Relaxed structures: SnSb2Te4

In a sheet of SnSb2Te4, one Sb atom in 8 was replaced by Ti or Bi. All runs used one cell of 28 atoms, in which the atoms and the in-plane lattice relaxed.

Ti substituting for Sb in a sheet of SnSb2Te4, 1 in 8, spin-polarized, relaxed in r2SCAN (VASP):
28
Lattice="8.654 0 0 -4.327 7.4946 0 0 0 24.1104" pbc="T T F"
Te 4.327 0 6.47
Te 0 0.179 6.664
Te -2.009 3.658 6.664
Te 2.009 3.658 6.664
Sb 4.327 2.516 8.092
Sb -2.179 6.237 8.092
Sb 2.179 6.237 8.092
Ti 0 2.498 8.427
Te 2.061 1.308 10.06
Te 6.593 1.308 10.06
Te 0 4.878 10.06
Te 4.327 4.996 10.152
Sn 0 0.02 11.972
Sn -2.146 3.737 11.972
Sn 2.146 3.737 11.972
Sn 4.327 0 12.217
Te 0 2.498 13.945
Te 4.327 2.508 13.931
Te -2.172 6.241 13.931
Te 2.172 6.241 13.931
Sb 2.165 1.248 15.911
Sb 6.489 1.248 15.911
Sb 0 4.998 15.911
Sb 4.327 4.996 16.047
Te 0 0.014 17.607
Te 4.327 0 17.577
Te -2.152 3.74 17.607
Te 2.151 3.74 17.607

Ti substituting for Sb in a sheet of SnSb2Te4, 1 in 8, spin-polarized, relaxed in PBEsol (VASP):
28
Lattice="8.5591 0 0 -4.2796 7.4124 0 0 0 24.1104" pbc="T T F"
Te 4.28 0 6.534
Te 0 0.267 6.771
Te -1.908 3.573 6.771
Te 1.908 3.573 6.771
Sb 4.28 2.478 8.162
Sb -2.146 6.173 8.162
Sb 2.146 6.173 8.162
Ti 0 2.471 8.511
Te 2.053 1.286 10.07
Te 6.506 1.286 10.07
Te 0 4.841 10.07
Te 4.28 4.942 10.159
Sn 0 0.006 11.995
Sn -2.134 3.703 11.995
Sn 2.134 3.703 11.995
Sn 4.28 0 12.121
Te 0 2.471 13.91
Te 4.28 2.487 13.897
Te -2.154 6.169 13.897
Te 2.154 6.169 13.897
Sb 2.134 1.239 15.858
Sb 6.425 1.239 15.858
Sb 0 4.935 15.858
Sb 4.28 4.942 15.932
Te 0 0.015 17.538
Te 4.28 0 17.509
Te -2.127 3.699 17.538
Te 2.127 3.699 17.538

Bi substituting for Sb in a sheet of SnSb2Te4, 1 in 8, relaxed in r2SCAN (VASP):
28
Lattice="8.7115 0 0 -4.3558 7.5444 0 0 0 24.1104" pbc="T T F"
Te 4.356 0 6.512
Te 2.236 3.806 6.484
Te 6.476 3.806 6.484
Te 4.356 7.477 6.484
Sb 4.356 2.53 8.144
Sb -2.191 6.279 8.144
Sb 2.191 6.279 8.144
Bi 0 2.515 8.183
Te 2.193 1.249 10.18
Te 6.519 1.249 10.18
Te 0 5.047 10.18
Te 4.356 5.03 10.159
Sn 0 0.004 12.046
Sn -2.174 3.77 12.046
Sn 2.174 3.77 12.046
Sn 4.356 0 12.134
Te 0 2.515 13.95
Te 4.356 2.521 13.96
Te -2.183 6.284 13.96
Te 2.183 6.284 13.96
Sb 2.179 1.257 15.94
Sb 6.533 1.257 15.94
Sb 0 5.031 15.94
Sb 4.356 5.03 15.977
Te 0 0.004 17.595
Te 4.356 0 17.585
Te -2.174 3.77 17.595
Te 2.174 3.77 17.595

Bi substituting for Sb in a sheet of SnSb2Te4, 1 in 8, relaxed in PBEsol (VASP):
28
Lattice="8.6004 0 0 -4.3002 7.4482 0 0 0 24.1104" pbc="T T F"
Te 2.216 3.762 6.519
Te 6.385 3.762 6.519
Te 4.3 7.372 6.519
Te 4.3 0 6.557
Bi 0 2.483 8.186
Sb 4.3 2.491 8.204
Sb -2.158 6.202 8.204
Sb 2.158 6.202 8.204
Te 2.168 1.231 10.192
Te 6.433 1.231 10.192
Te 0 4.986 10.192
Te 4.3 4.965 10.175
Sn 0 0.001 12.055
Sn 4.3 0 12.105
Sn -2.15 3.724 12.055
Sn 2.15 3.724 12.055
Te 0 2.483 13.937
Te 4.3 2.491 13.946
Te -2.157 6.203 13.946
Te 2.157 6.203 13.946
Sb 2.149 1.242 15.9
Sb 6.452 1.242 15.9
Sb 0 4.964 15.9
Sb 4.3 4.965 15.917
Te 4.3 0 17.549
Te 0 0.005 17.558
Te -2.146 3.722 17.558
Te 2.146 3.722 17.558
